Crystal record: Sr2CdZnO2S2 (P3m1)

Sr2CdZnO2S2 was derived from Ba2CdZnO2S2 (P3m1) by replacing Ba by Sr.

How was it computed?
Structure relaxed by r2SCAN+rVV10 in our DFT code. Also run on that structure: the hybrid HSE06 (VASP). Relaxed separately: rVV10 (our DFT code) and LDA+U (VASP; U = 7.5 eV on Zn d).

Computing times, on virtual CPUs of a shared Intel Xeon server
Method | k-points | One run
r2SCAN+rVV10 (our DFT code) | 8×8×2 | 68 s on 1 CPU
rVV10 (our DFT code) | 8×8×2 | 43 s on 1 CPU
LDA+U (VASP) | 8×8×2 | not given
GLLB-SC (GPAW) | 8×8×2 | not given
TASK (VASP) | 8×8×2 | not given
HSEsol (VASP) | 4×4×1 | not given
HSE06 (VASP) | 4×4×1 | not given
HSE06+BSE (VASP) | 7×7×2 | not given
One run is the wall time to compute the 8-atom cell from scratch, at fixed geometry with those k-points, plus any analysis of its bands, orbitals and charges, which differs between methods. The time of a method with +BSE in its name includes its semilocal bands and screening, but not the run whose gap it borrows.

The formation energy's elemental references include the S8 molecule.

Where are the atoms?
The crystal is trigonal (P3m1). Its primitive cell in extended XYZ format, in Å:
8
Lattice="3.9543 0 0 -1.9772 3.4245 0 0 0 11.8729" pbc="T T T"
O 1.977 1.142 0.753
O 1.977 1.142 6.45
S 0 0 3.455
S 0 2.283 9.686
Zn 1.977 1.142 2.628
Cd 1.977 1.142 8.568
Sr 0 0 11.871
Sr 0 2.283 5.673

Sr has 3 O at 2.40 to 2.41 Å; Zn has 1 O at 1.87 and 3 S at 2.43 Å; Cd has 1 O at 2.12 and 3 S at 2.54 Å.

What does the calculation predict?
Property | r2SCAN+rVV10 | HSE06 | rVV10 | LDA+U
Band gap (eV) | 2.59 | 3.28 | 1.84 | 2.17
Formation energy (eV/atom) | −2.030 | n/a | −1.928 | n/a
Volume per atom (Å³) | 20.10 | n/a | 20.84 | 19.09
Bulk modulus (GPa) | 70 | n/a | 64 | n/a
Harmonic-mean electron mass (m_e) | 0.271 | n/a | 0.232 | 0.258
Harmonic-mean hole mass (m_e) | 0.62 | n/a | 0.56 | 0.57

In r2SCAN+rVV10 the gap is direct; the valence edge is mainly S p. Excitons were added by the Bethe-Salpeter equation (HSE06+BSE, in VASP), on r2SCAN bands moved rigidly to the gap of HSE06. The equation's k-mesh and limited bands can put its refractive index 5% off, or 10% near the absorption edge. HSE06's gap is often 1 to 3 eV too narrow in a wide-gap crystal, and about 1 eV in a thin film, which puts the excitons too low by as much, and an index up to 15% too high. In HSE06+BSE, the mean refractive index at 589 nm is 2.40.

What is known of its stability?
At 0 K, rVV10 finds no imaginary vibration at the zone centre.